Relaxed structures: TiSn2SSe5

In TiSn2SSe5, one Se atom in 20 (site 5 of 5) was replaced by Cl or Sb. All runs used one cell of 36 atoms, in which the atoms and the lattice relaxed.

TiSn2SSe5 (P3m1), relaxed in PBE+D3(BJ) (VASP):
{"group": "P3m1", "cell": {"a": 3.708, "c": 17.876}, "sites": [["S", "1b", "1/3", "2/3", 0.416], ["Se", "1a", 0, 0, 0.2423], ["Se", "1a", 0, 0, 0.5772], ["Se", "1a", 0, 0, 0.9188], ["Se", "1b", "1/3", "2/3", 0.0828], ["Se", "1b", "1/3", "2/3", 0.7603], ["Sn", "1c", "2/3", "1/3", 0.3335], ["Sn", "1c", "2/3", "1/3", 0.6686], ["Ti", "1c", "2/3", "1/3", 0.0007]]}

TiSn2SSe5 (P3m1), relaxed in LDA (CP2K):
{"group": "P3m1", "cell": {"a": 3.669, "c": 17.67}, "sites": [["S", "1c", "2/3", "1/3", 0.5827], ["Se", "1b", "1/3", "2/3", 0.0814], ["Se", "1b", "1/3", "2/3", 0.4236], ["Se", "1b", "1/3", "2/3", 0.756], ["Se", "1c", "2/3", "1/3", 0.2416], ["Se", "1c", "2/3", "1/3", 0.917], ["Sn", "1a", 0, 0, 0.3329], ["Sn", "1a", 0, 0, 0.6654], ["Ti", "1a", 0, 0, 0.9993]]}

Cl substituting for Se (site 5 of 5) in TiSn2SSe5 (P3m1), 1 in 20, relaxed in PBE+D3(BJ) (VASP):
{"group": "P3m1", "cell": {"a": 7.429, "c": 17.842}, "sites": [["Cl", "1a", 0, 0, 0.7555], ["S", "1c", "2/3", "1/3", 0.5791], ["S", "3d", 0.164, 0.3281, 0.5866], ["Se", "1a", 0, 0, 0.0803], ["Se", "1a", 0, 0, 0.4227], ["Se", "1c", "2/3", "1/3", 0.2398], ["Se", "1c", "2/3", "1/3", 0.9173], ["Se", "3d", 0.0014, 0.5007, 0.4226], ["Se", "3d", 0.0017, 0.5008, 0.0811], ["Se", "3d", 0.1659, 0.3318, 0.2392], ["Se", "3d", 0.1659, 0.3319, 0.9174], ["Se", "3d", 0.5, 0.0001, 0.76], ["Sn", "1b", "1/3", "2/3", 0.3298], ["Sn", "1b", "1/3", "2/3", 0.6691], ["Sn", "3d", 0.3331, 0.1666, 0.3311], ["Sn", "3d", 0.3456, 0.1728, 0.6645], ["Ti", "1b", "1/3", "2/3", 0.9937], ["Ti", "3d", 0.3388, 0.1694, 0.0016]]}

Cl substituting for Se (site 5 of 5) in TiSn2SSe5 (P3m1), 1 in 20, relaxed in LDA (CP2K):
{"group": "P3m1", "cell": {"a": 7.359, "c": 17.594}, "sites": [["Cl", "1a", 0, 0, 0.7559], ["S", "1c", "2/3", "1/3", 0.5786], ["S", "3d", 0.1639, 0.3277, 0.5859], ["Se", "1a", 0, 0, 0.0792], ["Se", "1a", 0, 0, 0.4235], ["Se", "1c", "2/3", "1/3", 0.2414], ["Se", "1c", "2/3", "1/3", 0.9166], ["Se", "3d", 0.0015, 0.5008, 0.0807], ["Se", "3d", 0.0017, 0.5009, 0.4234], ["Se", "3d", 0.1658, 0.3316, 0.2407], ["Se", "3d", 0.1658, 0.3317, 0.9168], ["Se", "3d", 0.5, 0, 0.7591], ["Sn", "1b", "1/3", "2/3", 0.3308], ["Sn", "1b", "1/3", "2/3", 0.669], ["Sn", "3d", 0.333, 0.1665, 0.3324], ["Sn", "3d", 0.3457, 0.1729, 0.664], ["Ti", "1b", "1/3", "2/3", 0.9919], ["Ti", "3d", 0.3404, 0.1702, 0.0014]]}

Sb substituting for Se (site 5 of 5) in TiSn2SSe5 (P3m1), 1 in 20, relaxed in PBE+D3(BJ) (VASP):
{"group": "P3m1", "cell": {"a": 7.384, "c": 18.076}, "sites": [["S", "1c", "2/3", "1/3", 0.582], ["S", "3d", 0.172, 0.344, 0.5804], ["Sb", "1a", 0, 0, 0.7789], ["Se", "1a", 0, 0, 0.0836], ["Se", "1a", 0, 0, 0.4209], ["Se", "1c", "2/3", "1/3", 0.2387], ["Se", "1c", "2/3", "1/3", 0.9205], ["Se", "3d", 0.0019, 0.5009, 0.0822], ["Se", "3d", 0.1656, 0.3311, 0.9189], ["Se", "3d", 0.1669, 0.3339, 0.2392], ["Se", "3d", 0.5004, 0.0008, 0.4207], ["Se", "3d", 0.5005, 0.0011, 0.7579], ["Sn", "1b", "1/3", "2/3", 0.3304], ["Sn", "1b", "1/3", "2/3", 0.6681], ["Sn", "3d", 0.3305, 0.1652, 0.6606], ["Sn", "3d", 0.3334, 0.1667, 0.3298], ["Ti", "1b", "1/3", "2/3", 0.0047], ["Ti", "3d", 0.3315, 0.1657, 0.0009]]}

Sb substituting for Se (site 5 of 5) in TiSn2SSe5 (P3m1), 1 in 20, relaxed in LDA (CP2K):
{"group": "P3m1", "cell": {"a": 7.322, "c": 17.865}, "sites": [["S", "1c", "2/3", "1/3", 0.5799], ["S", "3d", 0.1721, 0.3442, 0.5788], ["Sb", "1a", 0, 0, 0.7754], ["Se", "1a", 0, 0, 0.0845], ["Se", "1a", 0, 0, 0.4215], ["Se", "1c", "2/3", "1/3", 0.2405], ["Se", "1c", "2/3", "1/3", 0.9225], ["Se", "3d", 0.0016, 0.5008, 0.0826], ["Se", "3d", 0.1655, 0.331, 0.9198], ["Se", "3d", 0.1673, 0.3346, 0.2411], ["Se", "3d", 0.5005, 0.001, 0.7556], ["Se", "3d", 0.5005, 0.001, 0.4213], ["Sn", "1b", "1/3", "2/3", 0.332], ["Sn", "1b", "1/3", "2/3", 0.6666], ["Sn", "3d", 0.3313, 0.1656, 0.6588], ["Sn", "3d", 0.3333, 0.1667, 0.331], ["Ti", "1b", "1/3", "2/3", 0.0071], ["Ti", "3d", 0.3293, 0.1647, 0.001]]}
